Crystal record: Li4Zn4Sb3P (P-43m)

Li4Zn4Sb3P was built from LiZnP (F-43m) by replacing 75% of the P by Sb in an ordered pattern.

PBEsol: plane-wave DFT (VASP), gave the structure
HSE06@PBE: hybrid DFT (GPAW), at the PBEsol geometry
PET-MAD-S 1.6: machine-learned potential, relaxed for itself

Computing times, on virtual CPUs of a shared Intel Xeon server
Method | k-points | One run
PBEsol (VASP) | 4×4×4 | not given
HSE06@PBE (GPAW) | 3×3×3 | 97 s on 4 CPUs
PET-MAD-S 1.6 | n/a | under 1 s on 1 CPU
One run is the wall time to compute the 12-atom cell from scratch, at fixed geometry with those k-points, plus any analysis of its bands, orbitals and charges, which differs between methods.

The formation energy's elemental references include orthorhombic P.

The crystal is cubic, P-43m (No. 215), with a = 6.151 Å. Its sites are Li 4e (0.265, 0.265, 0.735); Sb 3d (0, 0, 1/2); P 1b (1/2, 1/2, 1/2); Zn 4e (0.259, 0.259, 0.259).

At 0 K, PBEsol finds no imaginary vibration at the zone centre. Its PBEsol energy of mixing from LiZnP and LiZnSb in the F-43m structure is +26 meV/atom.

Property | PBEsol | HSE06@PBE | PET-MAD-S 1.6
Band gap (eV) | 0.41 | 1.06 | n/a
Formation energy (eV/atom) | −0.365 | n/a | −0.475
Volume per atom (Å³) | 19.40 | n/a | 19.66
Bulk modulus (GPa) | 51 | n/a | 47
Harmonic-mean hole mass (m_e) | 0.11 | n/a | n/a
Shear modulus (GPa) | 33 | n/a | 34
Debye temperature from elasticity (K) | 321 | n/a | 326

In PBEsol the gap is direct in this ordered cell; the valence edge is mainly Sb p; the conduction edge is mainly Zn s and P s.